Relaxed structures: SrIrZnO5

One point defect at a time was put into SrIrZnO5: O vacancy (site 1 of 3); Ir-on-Zn antisite. The perfect cell has 32 atoms. Its lattice was held, and the atoms relaxed.

SrIrZnO5 (C2/c), spin-polarized, relaxed in r2SCAN+D3(BJ):
{"group": "C2/c", "cell": {"a": 6.591, "b": 9.349, "c": 7.248, "beta": 111.27}, "sites": [["Ir", "4a", 0, 0, 0], ["O", "4e", 0, 0.0698, 0.25], ["O", "8f", 0.0995, 0.1893, 0.5918], ["O", "8f", 0.2021, 0.4427, 0.9356], ["Sr", "4e", 0, 0.3376, 0.25], ["Zn", "4e", 0, 0.3125, 0.75]]}

A neutral O vacancy (site 1 of 3) in SrIrZnO5 (C2/c), 32-atom cell, spin-polarized, relaxed in r2SCAN:
31
Lattice="6.6631 0 0.1025 -0.5028 -4.6891 -6.7669 -0.5028 4.6891 -6.7669" pbc="T T T"
O 4.694 -0.624 -11.887
O 2.413 -0.475 -10.573
O 3.812 1.886 -10.627
Ir 4.213 0.031 -10.099
O -0.65 0.471 -9.739
O 4.621 -1.872 -9.634
Zn 3.536 -2.715 -8.395
Sr 0.204 -1.612 -8.446
O 3.536 0.601 -8.395
Zn 0.204 1.736 -8.446
Sr 3.536 3.093 -8.395
O 2.451 -1.872 -7.155
O 1.059 0.471 -7.153
O 5.747 2.803 -7.238
Ir 2.859 0.031 -6.69
Ir 6.157 4.634 -6.587
O 1.227 4.181 -6.306
O -0.1 -2.867 -6.194
O 4.659 -0.475 -6.216
O 3.26 1.886 -6.162
Zn 5.36 -1.829 -5.062
Sr 5.562 1.561 -5.107
Zn 2.215 2.86 -4.96
Sr 2.013 -3.128 -4.916
O 2.378 -0.624 -4.902
O 1.011 1.822 -3.93
O 6.348 -0.508 -3.717
Ir 1.418 -0.055 -3.435
O 1.827 -1.886 -2.784
O 2.557 0.611 -2.162
O 5.52 0.611 -1.093

A neutral O vacancy (site 1 of 3) in SrIrZnO5 (C2/c), 32-atom cell, spin-polarized, relaxed in PBEsol (doubtful):
31
Lattice="6.5776 0 0.1067 -0.5013 -4.6686 -6.7202 -0.5013 4.6686 -6.7202" pbc="T T T"
O 4.61 -0.626 -11.778
O 3.748 1.852 -10.588
O 2.31 -0.479 -10.419
Ir 4.151 0.035 -10.043
O -0.595 0.512 -9.749
O 4.579 -1.813 -9.533
Sr 0.196 -1.506 -8.387
Zn 0.196 1.7 -8.387
Zn 3.484 -2.726 -8.334
O 3.484 0.583 -8.334
Sr 3.484 3.084 -8.334
O 5.671 2.79 -7.183
O 2.39 -1.813 -7.134
O 0.986 0.512 -7.025
Ir 2.818 0.035 -6.624
Ir 6.076 4.613 -6.575
O -0.111 -2.867 -6.214
O 4.659 -0.479 -6.248
O 1.238 4.143 -6.218
O 3.221 1.852 -6.08
Sr 5.526 1.529 -5.077
Zn 5.304 -1.795 -5.038
Sr 1.944 -3.139 -4.87
O 2.359 -0.626 -4.889
Zn 2.166 2.874 -4.909
O 1.004 1.801 -3.84
O 6.232 -0.526 -3.729
Ir 1.394 -0.055 -3.372
O 1.799 -1.879 -2.764
O 2.666 0.564 -2.181
O 5.306 0.564 -1.046

A neutral O vacancy (site 1 of 3) in SrIrZnO5 (C2/c), 32-atom cell, spin-polarized, relaxed in r2SCAN+D3(BJ):
31
Lattice="6.5897 0 0.1338 -0.5291 -4.6746 -6.7666 -0.5291 4.6746 -6.7666" pbc="T T T"
O 4.566 -0.621 -11.872
O 3.712 1.876 -10.612
O 2.301 -0.477 -10.515
Ir 4.115 0.033 -10.081
O -0.661 0.476 -9.776
O 4.525 -1.858 -9.618
Zn 3.457 -2.718 -8.375
Sr 0.162 -1.596 -8.442
O 3.457 0.601 -8.375
Zn 0.162 1.701 -8.442
Sr 3.457 3.1 -8.375
O 5.647 2.798 -7.22
O 2.39 -1.858 -7.131
O 0.986 0.476 -7.107
Ir 2.799 0.033 -6.669
Ir -0.521 4.618 -6.7
O 1.209 4.154 -6.298
O -0.122 -2.863 -6.2
O 4.613 -0.477 -6.234
O 3.203 1.876 -6.137
Sr 5.498 1.547 -5.1
Zn 5.27 -1.81 -5.045
Sr 1.946 -3.128 -4.883
O 2.349 -0.621 -4.877
Zn 2.173 2.865 -4.938
O 0.976 1.812 -3.916
O 6.235 -0.52 -3.685
Ir 1.375 -0.056 -3.416
O 1.796 -1.877 -2.762
O 2.505 0.619 -2.133
O 5.468 0.619 -1.083

A neutral Ir-on-Zn antisite in SrIrZnO5 (C2/c), 32-atom cell, spin-polarized, relaxed in r2SCAN (doubtful):
32
Lattice="6.6631 0 0.1025 -0.5028 -4.6891 -6.7669 -0.5028 4.6891 -6.7669" pbc="T T T"
O 5.037 -0.654 -11.733
O 3.91 1.79 -10.66
O 2.473 -0.522 -10.589
Ir 4.242 -0.007 -10.072
O -0.504 0.46 -9.654
O 4.631 -1.768 -9.406
Zn 3.536 -2.958 -8.395
Sr 0.204 -1.655 -8.446
O 3.536 0.667 -8.395
Ir 0.204 1.719 -8.446
Sr 3.536 3.191 -8.395
O 2.441 -1.768 -7.383
O 5.838 2.913 -7.317
O 0.913 0.46 -7.238
O 4.383 -4.142 -7.1
Ir -0.444 -4.641 -6.741
Ir 2.83 -0.007 -6.717
O 1.361 4.166 -6.368
O 4.599 -0.522 -6.2
O -0.024 -2.864 -6.11
O 3.162 1.79 -6.129
Sr 2.325 -3.173 -5.248
O 2.035 -0.654 -5.056
Zn 5.508 -1.747 -4.976
Zn 2.067 2.942 -5.046
Sr 5.25 1.516 -4.774
O 0.936 1.825 -4.014
O 6.213 -0.524 -3.654
Ir 1.356 0.048 -3.384
O 3.191 0.547 -2.922
O 1.736 -1.776 -2.705
O 0.707 0.66 -1.679

A neutral Ir-on-Zn antisite in SrIrZnO5 (C2/c), 32-atom cell, spin-polarized, relaxed in PBEsol (doubtful):
32
Lattice="6.5776 0 0.1067 -0.5013 -4.6686 -6.7202 -0.5013 4.6686 -6.7202" pbc="T T T"
O 4.951 -0.635 -11.657
O 3.781 1.814 -10.559
O 2.398 -0.526 -10.489
Ir 4.156 -0.012 -9.996
O -0.575 0.511 -9.597
O 4.591 -1.785 -9.344
Sr 0.196 -1.637 -8.387
Ir 0.196 1.713 -8.387
Zn 3.484 -2.942 -8.334
O 3.484 0.68 -8.334
Sr 3.484 3.216 -8.334
O 2.378 -1.785 -7.324
O 5.739 2.927 -7.297
O 0.966 0.511 -7.177
O 4.276 -4.106 -7.007
Ir -0.444 -4.638 -6.696
Ir 2.813 -0.012 -6.671
O 1.37 4.118 -6.335
O 4.571 -0.526 -6.178
O -0.016 -2.858 -6.083
O 3.187 1.814 -6.108
Sr 2.321 -3.196 -5.258
O 2.018 -0.635 -5.011
Zn 2.054 2.886 -5.019
Zn 5.416 -1.782 -4.928
Sr 5.149 1.473 -4.689
O 0.908 1.81 -3.97
O 6.101 -0.551 -3.612
Ir 1.336 0.03 -3.358
O 3.194 0.562 -2.94
O 1.731 -1.741 -2.65
O 0.697 0.633 -1.667

A neutral Ir-on-Zn antisite in SrIrZnO5 (C2/c), 32-atom cell, spin-polarized, relaxed in r2SCAN+D3(BJ) (doubtful):
32
Lattice="6.5897 0 0.1338 -0.5291 -4.6746 -6.7666 -0.5291 4.6746 -6.7666" pbc="T T T"
O 4.933 -0.666 -11.704
O 3.815 1.783 -10.637
O 2.375 -0.527 -10.545
Ir 4.15 -0.008 -10.047
O -0.525 0.461 -9.674
O 4.538 -1.764 -9.382
Zn 3.457 -2.964 -8.375
Sr 0.162 -1.642 -8.442
O 3.457 0.678 -8.375
Ir 0.162 1.707 -8.442
Sr 3.457 3.193 -8.375
O 2.376 -1.764 -7.367
O 5.737 2.905 -7.278
O 0.849 0.461 -7.209
O 4.283 -4.122 -7.049
Ir -0.469 -4.624 -6.738
Ir 2.764 -0.008 -6.702
O 1.342 4.149 -6.388
O 4.54 -0.527 -6.205
O -0.045 -2.857 -6.103
O 3.099 1.783 -6.112
Sr 2.283 -3.174 -5.234
O 1.981 -0.666 -5.046
Zn 2.018 2.949 -5.037
Zn 5.425 -1.726 -4.946
Sr 5.161 1.501 -4.749
O 0.899 1.817 -4.013
O 6.101 -0.525 -3.595
Ir 1.323 0.05 -3.378
O 3.16 0.552 -2.933
O 1.707 -1.769 -2.705
O 0.691 0.666 -1.675
